FeNbS2Se2 (P2/m)

The starting structure is that of VSe2 (P-3m1), with V replaced by equal parts of Fe and Nb and half of the Se replaced by S in one ordered arrangement.

How was it computed?
We optimised the atoms and lattice with plane-wave rev-vdW-DF2 in VASP, keeping the symmetry. We then ran r2SCAN (GPAW) on the result.

Computing times, on virtual CPUs of a shared server
Method | k-points | One run
rev-vdW-DF2 (VASP) | 7×12×7 | not given
r2SCAN (GPAW) | 7×12×7 | 16 min on 8 CPUs
One run is the wall time to compute the 6-atom cell from scratch, at fixed geometry with those k-points, plus any analysis of its bands, orbitals and charges, which differs between methods.

A machine-learned potential finds that this structure, once disturbed, distorts and gains at least 26 meV per atom. The density of states is a broadened average over interpolated bands, and can be 20% or more from the value at the Fermi level itself. The formation energy's elemental references include the S8 molecule. Bulk FeNbS2Se2 was computed with parallel spins. At its relaxed geometry under PBE+D3(BJ), one antiparallel start ends about 20 meV per magnetic atom higher, and no other order was tried.

Where are the atoms?
data_FeNbS2Se2
_symmetry_space_group_name_H-M 'P2/m'
_symmetry_Int_Tables_number 10
_cell_length_a 5.591
_cell_length_b 3.335
_cell_length_c 6.017
_cell_angle_alpha 90
_cell_angle_beta 90.98
_cell_angle_gamma 90
loop_
_atom_site_label
_atom_site_fract_x
_atom_site_fract_y
_atom_site_fract_z
S1 0.6462 0 0.227
Fe1 0.5 0.5 0
Se1 0.1882 0.5 0.2824
Nb1 0 0 0

What does the calculation predict?
Property | Method and value
Formation energy (eV/atom) | rev-vdW-DF2 gives −0.679
Spin moment per atom (μB) | rev-vdW-DF2 gives 0.12, r2SCAN gives 0.16
Volume per atom (Å³) | rev-vdW-DF2 gives 18.70
Density of states at E_F (states/eV per atom) | rev-vdW-DF2 gives 0.48, r2SCAN gives 0.35

It has no band gap in rev-vdW-DF2, and the states at the Fermi level are mainly Fe d.